VMo2AlN4 (P3m1)

VMo2AlN4 was derived from WMo2AlN4 (P3m1; itself made from WN by substitution) by replacing W by V.

How was it computed?
Structure relaxed by r2SCAN in our DFT code. Also run on that structure: the hybrid HSE06 (our DFT code). Relaxed separately: PBEsol (our DFT code) and the machine-learned potential PET-OMAD-S.

Computing times, on virtual CPUs of a shared AMD EPYC server
Method | k-points | One run
r2SCAN (our DFT code) | 14×14×3 | 59 s on 1 CPU
r2SCAN (GPAW) | 14×14×3 | not given
PBEsol (our DFT code) | 14×14×3 | 33 s on 1 CPU
MS1 (VASP) | 14×14×3 | not given
r2SCAN+SOC (our DFT code) | 14×14×3 | 2.3 min on 1 CPU
HSE06 (our DFT code) | 11×11×3 | 76 s on 4 CPUs
PET-OMAD-S | n/a | under 1 s on 1 CPU
One run is the wall time to compute the 8-atom cell from scratch, at fixed geometry with those k-points, plus any analysis of its bands, orbitals and charges, which differs between methods.

HSE06 tends to make a metal's bands too wide and its moments too large, so a GGA is often nearer to measurement. The density of states is a broadened average over interpolated bands, and can be 20% or more from the value at the Fermi level itself.

What does the calculation predict?
Property | r2SCAN | HSE06 | PBEsol | PET-OMAD-S
Formation energy (eV/atom) | −0.777 | n/a | −0.749 | −0.760
Volume per atom (Å³) | 11.25 | n/a | 11.11 | 11.15
Bulk modulus (GPa) | n/a | n/a | n/a | 236
Density of states at E_F (states/eV per atom) | 0.49 | 0.18 | 0.49 | n/a
Highest phonon at Γ (cm⁻¹) | n/a | n/a | 790 | 809

It has no band gap in r2SCAN, and the states at the Fermi level are mainly Mo d and V d. It has none in HSE06 either.

What is known of its stability?
At 0 K, PBEsol finds an imaginary vibration in a supercell of 400 atoms, which may only come from too few k-points.

Where are the atoms?
The crystal is trigonal, P3m1 (No. 156), with a = 3.130 Å, c = 10.604 Å. Its sites are N 1b (1/3, 2/3, 0.0286), 1c (2/3, 1/3, 0.2586), 1b (1/3, 2/3, 0.4590), 1c (2/3, 1/3, 0.7531); Al 1b (1/3, 2/3, 0.2107); Mo 1b (1/3, 2/3, 0.6541), 1c (2/3, 1/3, 0.9316); V 1c (2/3, 1/3, 0.4544).